Trigonal LiYAl4 from first principles

This crystal was built from MgYAl4 (P-3m1) by replacing Mg by Li.

Structure relaxed by r2SCAN in our DFT code. Relaxed separately: PBEsol (our DFT code).

Computing times, on virtual CPUs of a shared AMD EPYC server
Method | k-points | One run
r2SCAN (our DFT code) | 7×7×4 | 32 s on 1 CPU
PBEsol (our DFT code) | 7×7×4 | 17 s on 1 CPU
SCAN (VASP) | 7×7×4 | not given
HSE06 (our DFT code) | 7×7×4 | 47 s on 4 CPUs
HSE12s (our DFT code) | 7×7×4 | 47 s on 4 CPUs
One run is the wall time to compute the 12-atom cell from scratch, at fixed geometry with those k-points, plus any analysis of its bands, orbitals and charges, which differs between methods.

The resistivity is only the part that phonons cause in a perfect, ordered crystal, by the Boltzmann equation with harmonic phonons and no thermal expansion. In tests, half of 74 compounds measured 1.1 to 2 times r2SCAN's value, or 1.2 to 2.1 times PBEsol's, in part from their defects. A quarter measured more, carbides often several times as much, and a few about a third less than was computed. The mean over directions is the inverse of the mean conductivity, and is near a polycrystal's value.

Formation energy (eV/atom): r2SCAN gives −0.322, PBEsol gives −0.291
Volume per atom (Å³): r2SCAN gives 19.25, PBEsol gives 18.98
Resistivity from phonons at 300 K (mean over directions), in μΩ cm: r2SCAN gives 31.9, PBEsol gives 34.6
Bulk modulus (GPa): PBEsol gives 65

It has no band gap in r2SCAN, and the states at the Fermi level are mainly Al p and Y d. It has none in HSE06 or HSE12s either.

At 0 K, r2SCAN finds no imaginary vibration in a supercell of 96 atoms.

The crystal is trigonal (P-3m1). Its primitive cell in fractional coordinates:
a, b, c = 5.51, 5.51, 8.784 Å; α, β, γ = 90°, 90°, 120°
Li 0.3333 0.6667 0.4446
Li 0.6667 0.3333 0.5554
Al 0 0 0
Al 0 0 0.5
Al 0.1711 0.8289 0.7484
Al 0.8289 0.1711 0.2516
Al 0.1711 0.3421 0.7484
Al 0.8289 0.6579 0.2516
Al 0.6579 0.8289 0.7484
Al 0.3421 0.1711 0.2516
Y 0.3333 0.6667 0.0737
Y 0.6667 0.3333 0.9263